Relaxed structures: AgIBr2

In AgIBr2, one Ag atom in 8 was replaced by Zn, Cd or Hg. All runs used one cell of 32 atoms, in which the atoms and the lattice relaxed.

AgIBr2 (C2/m), relaxed in PBEsol+D3(BJ) (SIESTA):
{"group": "C2/m", "cell": {"a": 7.112, "b": 3.951, "c": 7.778, "beta": 91.83}, "sites": [["Ag", "2a", 0, 0, 0], ["Br", "4i", 0.176, 0.5, 0.1893], ["I", "2d", 0, 0.5, 0.5]]}

Zn substituting for Ag in AgIBr2 (C2/m), 1 in 8, relaxed in r2SCAN (our DFT code):
{"group": "C2/m", "cell": {"a": 14.878, "b": 16.846, "c": 10.71, "beta": 131.13}, "sites": [["Ag", "2b", 0, 0.5, 0], ["Ag", "4g", 0, 0.2506, 0], ["Ag", "8j", 0.2441, 0.1239, 0.0003], ["Br", "4i", 0.0672, 0, 0.8445], ["Br", "4i", 0.0844, 0.5, 0.8178], ["Br", "8j", 0.0818, 0.2507, 0.8162], ["Br", "8j", 0.1667, 0.1235, 0.1909], ["Br", "8j", 0.1701, 0.3751, 0.1782], ["I", "2c", 0, 0, 0.5], ["I", "2d", 0, 0.5, 0.5], ["I", "4h", 0, 0.2505, 0.5], ["I", "8j", 0.2486, 0.1249, 0.507], ["Zn", "2a", 0, 0, 0]]}

Zn substituting for Ag in AgIBr2 (C2/m), 1 in 8, relaxed in PBEsol (our DFT code):
{"group": "C2/m", "cell": {"a": 14.548, "b": 16.383, "c": 10.604, "beta": 131.66}, "sites": [["Ag", "2b", 0, 0.5, 0], ["Ag", "4g", 0, 0.2479, 0], ["Ag", "8j", 0.2457, 0.1237, 0.9953], ["Br", "4i", 0.0699, 0, 0.8312], ["Br", "4i", 0.0796, 0.5, 0.8181], ["Br", "8j", 0.0792, 0.2513, 0.817], ["Br", "8j", 0.1659, 0.1163, 0.1811], ["Br", "8j", 0.1717, 0.373, 0.1811], ["I", "2c", 0, 0, 0.5], ["I", "2d", 0, 0.5, 0.5], ["I", "4h", 0, 0.2509, 0.5], ["I", "8j", 0.2453, 0.1235, 0.5007], ["Zn", "2a", 0, 0, 0]]}

Zn substituting for Ag in AgIBr2 (C2/m), 1 in 8, relaxed in HSE06 (our DFT code):
{"group": "C2/m", "cell": {"a": 15.337, "b": 17.1, "c": 10.627, "beta": 130.28}, "sites": [["Ag", "2b", 0, 0.5, 0], ["Ag", "4g", 0, 0.2506, 0], ["Ag", "8j", 0.2415, 0.1233, 0.9989], ["Br", "4i", 0.0695, 0, 0.846], ["Br", "4i", 0.095, 0.5, 0.8222], ["Br", "8j", 0.0902, 0.2505, 0.8195], ["Br", "8j", 0.1571, 0.1225, 0.1875], ["Br", "8j", 0.1624, 0.3751, 0.1742], ["I", "2c", 0, 0, 0.5], ["I", "2d", 0, 0.5, 0.5], ["I", "4h", 0, 0.2501, 0.5], ["I", "8j", 0.2479, 0.1246, 0.508], ["Zn", "2a", 0, 0, 0]]}

Cd substituting for Ag in AgIBr2 (C2/m), 1 in 8, relaxed in r2SCAN (our DFT code):
{"group": "C2/m", "cell": {"a": 14.996, "b": 16.846, "c": 10.776, "beta": 131.28}, "sites": [["Ag", "2b", 0, 0.5, 0], ["Ag", "4g", 0, 0.2518, 0], ["Ag", "8j", 0.2489, 0.375, 0.9906], ["Br", "4i", 0.0778, 0.5, 0.8132], ["Br", "4i", 0.0824, 0, 0.8404], ["Br", "8j", 0.0818, 0.25, 0.8159], ["Br", "8j", 0.169, 0.1264, 0.1916], ["Br", "8j", 0.1701, 0.3755, 0.1787], ["Cd", "2a", 0, 0, 0], ["I", "2c", 0, 0, 0.5], ["I", "2d", 0, 0.5, 0.5], ["I", "4h", 0, 0.2503, 0.5], ["I", "8j", 0.2493, 0.3746, 0.49]]}

Cd substituting for Ag in AgIBr2 (C2/m), 1 in 8, relaxed in PBEsol (our DFT code):
{"group": "C2/m", "cell": {"a": 14.625, "b": 16.511, "c": 10.608, "beta": 131.2}, "sites": [["Ag", "2b", 0, 0.5, 0], ["Ag", "4g", 0, 0.2514, 0], ["Ag", "8j", 0.247, 0.3746, 0.9897], ["Br", "4i", 0.0772, 0.5, 0.8154], ["Br", "4i", 0.0828, 0, 0.8311], ["Br", "8j", 0.0802, 0.249, 0.8178], ["Br", "8j", 0.1707, 0.126, 0.1881], ["Br", "8j", 0.1709, 0.3754, 0.1776], ["Cd", "2a", 0, 0, 0], ["I", "2c", 0, 0, 0.5], ["I", "2d", 0, 0.5, 0.5], ["I", "4h", 0, 0.2498, 0.5], ["I", "8j", 0.2485, 0.3747, 0.4911]]}

Cd substituting for Ag in AgIBr2 (C2/m), 1 in 8, relaxed in HSE06 (our DFT code):
{"group": "C2/m", "cell": {"a": 15.452, "b": 17.141, "c": 10.676, "beta": 130.1}, "sites": [["Ag", "2b", 0, 0.5, 0], ["Ag", "4g", 0, 0.2522, 0], ["Ag", "8j", 0.2473, 0.1243, 0.0121], ["Br", "4i", 0.0852, 0, 0.8465], ["Br", "4i", 0.0893, 0.5, 0.8177], ["Br", "8j", 0.0917, 0.2511, 0.8192], ["Br", "8j", 0.1588, 0.1274, 0.1906], ["Br", "8j", 0.161, 0.376, 0.1733], ["Cd", "2a", 0, 0, 0], ["I", "2c", 0, 0, 0.5], ["I", "2d", 0, 0.5, 0.5], ["I", "4h", 0, 0.2506, 0.5], ["I", "8j", 0.249, 0.3742, 0.4866]]}

Cd substituting for Ag in AgIBr2 (C2/m), 1 in 8, relaxed in PBEsol+D3(BJ) (SIESTA):
{"group": "C2/m", "cell": {"a": 14.036, "b": 15.422, "c": 10.379, "beta": 129.94}, "sites": [["Ag", "2b", 0, 0.5, 0], ["Ag", "4g", 0, 0.2521, 0], ["Ag", "8j", 0.2491, 0.1268, 0.9955], ["Br", "4i", 0.2444, 0, 0.8074], ["Br", "4i", 0.2466, 0.5, 0.8166], ["Br", "8j", 0.0033, 0.3753, 0.1904], ["Br", "8j", 0.0056, 0.1247, 0.1909], ["Br", "8j", 0.2444, 0.2511, 0.807], ["Cd", "2a", 0, 0, 0], ["I", "2c", 0, 0, 0.5], ["I", "2d", 0, 0.5, 0.5], ["I", "4h", 0, 0.2499, 0.5], ["I", "8j", 0.2453, 0.3756, 0.4968]]}

Hg substituting for Ag in AgIBr2 (C2/m), 1 in 8, relaxed in r2SCAN (our DFT code):
{"group": "C2/m", "cell": {"a": 14.994, "b": 17.113, "c": 10.686, "beta": 131.2}, "sites": [["Ag", "2b", 0, 0.5, 0], ["Ag", "4g", 0, 0.2562, 0], ["Ag", "8j", 0.2458, 0.1252, 0.001], ["Br", "4i", 0.0633, 0, 0.8198], ["Br", "4i", 0.0913, 0.5, 0.8222], ["Br", "8j", 0.0819, 0.2483, 0.8172], ["Br", "8j", 0.1702, 0.3795, 0.1768], ["Br", "8j", 0.1774, 0.1394, 0.1967], ["Hg", "2a", 0, 0, 0], ["I", "2c", 0, 0, 0.5], ["I", "2d", 0, 0.5, 0.5], ["I", "4h", 0, 0.248, 0.5], ["I", "8j", 0.2463, 0.3721, 0.4912]]}

Hg substituting for Ag in AgIBr2 (C2/m), 1 in 8, relaxed in PBEsol (our DFT code):
{"group": "C2/m", "cell": {"a": 14.642, "b": 16.727, "c": 10.567, "beta": 131.3}, "sites": [["Ag", "2b", 0, 0.5, 0], ["Ag", "4g", 0, 0.2554, 0], ["Ag", "8j", 0.2478, 0.1252, 0.0042], ["Br", "4i", 0.0711, 0, 0.8218], ["Br", "4i", 0.086, 0.5, 0.8209], ["Br", "8j", 0.0809, 0.2488, 0.8182], ["Br", "8j", 0.1712, 0.3788, 0.1766], ["Br", "8j", 0.1773, 0.1378, 0.1947], ["Hg", "2a", 0, 0, 0], ["I", "2c", 0, 0, 0.5], ["I", "2d", 0, 0.5, 0.5], ["I", "4h", 0, 0.2484, 0.5], ["I", "8j", 0.2466, 0.3723, 0.4914]]}

Hg substituting for Ag in AgIBr2 (C2/m), 1 in 8, relaxed in HSE06 (our DFT code):
{"group": "C2/m", "cell": {"a": 15.464, "b": 17.469, "c": 10.583, "beta": 130.2}, "sites": [["Ag", "2b", 0, 0.5, 0], ["Ag", "4g", 0, 0.2579, 0], ["Ag", "8j", 0.2461, 0.1261, 0.0035], ["Br", "4i", 0.0635, 0, 0.8239], ["Br", "4i", 0.1053, 0.5, 0.8274], ["Br", "8j", 0.0903, 0.2472, 0.8207], ["Br", "8j", 0.1616, 0.3804, 0.1714], ["Br", "8j", 0.1686, 0.1412, 0.1939], ["Hg", "2a", 0, 0, 0], ["I", "2c", 0, 0, 0.5], ["I", "2d", 0, 0.5, 0.5], ["I", "4h", 0, 0.2472, 0.5], ["I", "8j", 0.2468, 0.3711, 0.4907]]}

Hg substituting for Ag in AgIBr2 (C2/m), 1 in 8, relaxed in PBEsol+D3(BJ) (SIESTA) (doubtful: it relaxed to a cell whose proportions differ from the given one's by over 8%):
{"group": "C2/m", "cell": {"a": 14.031, "b": 15.408, "c": 10.364, "beta": 129.84}, "sites": [["Ag", "2b", 0, 0.5, 0], ["Ag", "4g", 0, 0.2514, 0], ["Ag", "8j", 0.2489, 0.1264, 0.9965], ["Br", "4i", 0.2442, 0, 0.8079], ["Br", "4i", 0.2454, 0.5, 0.8137], ["Br", "8j", 0.003, 0.3754, 0.1899], ["Br", "8j", 0.0059, 0.1261, 0.1936], ["Br", "8j", 0.2448, 0.2508, 0.8073], ["Hg", "2a", 0, 0, 0], ["I", "2c", 0, 0, 0.5], ["I", "2d", 0, 0.5, 0.5], ["I", "4h", 0, 0.2503, 0.5], ["I", "8j", 0.245, 0.3753, 0.4958]]}
